Relaxed structures: Ti3Nb4N7

Hydrostatic pressure was applied to Ti3Nb4N7. The atoms and the lattice relaxed at each pressure.

Ti3Nb4N7 (R-3m), unstable to distortion according to a learned potential, relaxed in PBEsol (VASP):
{"group": "R-3m", "cell": {"a": 3.027, "c": 52.888}, "sites": [["N", "3a", 0, 0, 0], ["N", "6c", 0, 0, 0.1439], ["N", "6c", 0, 0, 0.2842], ["N", "6c", 0, 0, 0.4322], ["Nb", "6c", 0, 0, 0.0742], ["Nb", "6c", 0, 0, 0.358], ["Ti", "3b", 0, 0, 0.5], ["Ti", "6c", 0, 0, 0.2121]]}

Ti3Nb4N7 (R-3m), at 1.5 GPa, relaxed in r2SCAN (VASP):
{"group": "R-3m", "cell": {"a": 3.042, "c": 53.328}, "sites": [["N", "3a", 0, 0, 0], ["N", "6c", 0, 0, 0.1439], ["N", "6c", 0, 0, 0.2842], ["N", "6c", 0, 0, 0.4323], ["Nb", "6c", 0, 0, 0.0743], ["Nb", "6c", 0, 0, 0.3579], ["Ti", "3b", 0, 0, 0.5], ["Ti", "6c", 0, 0, 0.2122]]}

Ti3Nb4N7 (R-3m), at 1.5 GPa, relaxed in PBEsol (VASP):
{"group": "R-3m", "cell": {"a": 3.022, "c": 52.807}, "sites": [["N", "3a", 0, 0, 0], ["N", "6c", 0, 0, 0.1439], ["N", "6c", 0, 0, 0.2841], ["N", "6c", 0, 0, 0.4322], ["Nb", "6c", 0, 0, 0.0742], ["Nb", "6c", 0, 0, 0.358], ["Ti", "3b", 0, 0, 0.5], ["Ti", "6c", 0, 0, 0.2121]]}

Ti3Nb4N7 (R-3m), at 3 GPa, relaxed in r2SCAN (VASP):
{"group": "R-3m", "cell": {"a": 3.037, "c": 53.25}, "sites": [["N", "3a", 0, 0, 0], ["N", "6c", 0, 0, 0.1439], ["N", "6c", 0, 0, 0.2842], ["N", "6c", 0, 0, 0.4324], ["Nb", "6c", 0, 0, 0.0743], ["Nb", "6c", 0, 0, 0.3579], ["Ti", "3b", 0, 0, 0.5], ["Ti", "6c", 0, 0, 0.2122]]}

Ti3Nb4N7 (R-3m), at 3 GPa, relaxed in PBEsol (VASP):
{"group": "R-3m", "cell": {"a": 3.018, "c": 52.731}, "sites": [["N", "3a", 0, 0, 0], ["N", "6c", 0, 0, 0.1439], ["N", "6c", 0, 0, 0.2841], ["N", "6c", 0, 0, 0.4322], ["Nb", "6c", 0, 0, 0.0743], ["Nb", "6c", 0, 0, 0.358], ["Ti", "3b", 0, 0, 0.5], ["Ti", "6c", 0, 0, 0.2121]]}

Ti3Nb4N7 (R-3m), at 6 GPa, relaxed in r2SCAN (VASP):
{"group": "R-3m", "cell": {"a": 3.027, "c": 53.098}, "sites": [["N", "3a", 0, 0, 0], ["N", "6c", 0, 0, 0.1439], ["N", "6c", 0, 0, 0.2841], ["N", "6c", 0, 0, 0.4324], ["Nb", "6c", 0, 0, 0.0743], ["Nb", "6c", 0, 0, 0.358], ["Ti", "3b", 0, 0, 0.5], ["Ti", "6c", 0, 0, 0.2121]]}

Ti3Nb4N7 (R-3m), at 6 GPa, relaxed in PBEsol (VASP):
{"group": "R-3m", "cell": {"a": 3.008, "c": 52.584}, "sites": [["N", "3a", 0, 0, 0], ["N", "6c", 0, 0, 0.1439], ["N", "6c", 0, 0, 0.2841], ["N", "6c", 0, 0, 0.4323], ["Nb", "6c", 0, 0, 0.0743], ["Nb", "6c", 0, 0, 0.358], ["Ti", "3b", 0, 0, 0.5], ["Ti", "6c", 0, 0, 0.2121]]}
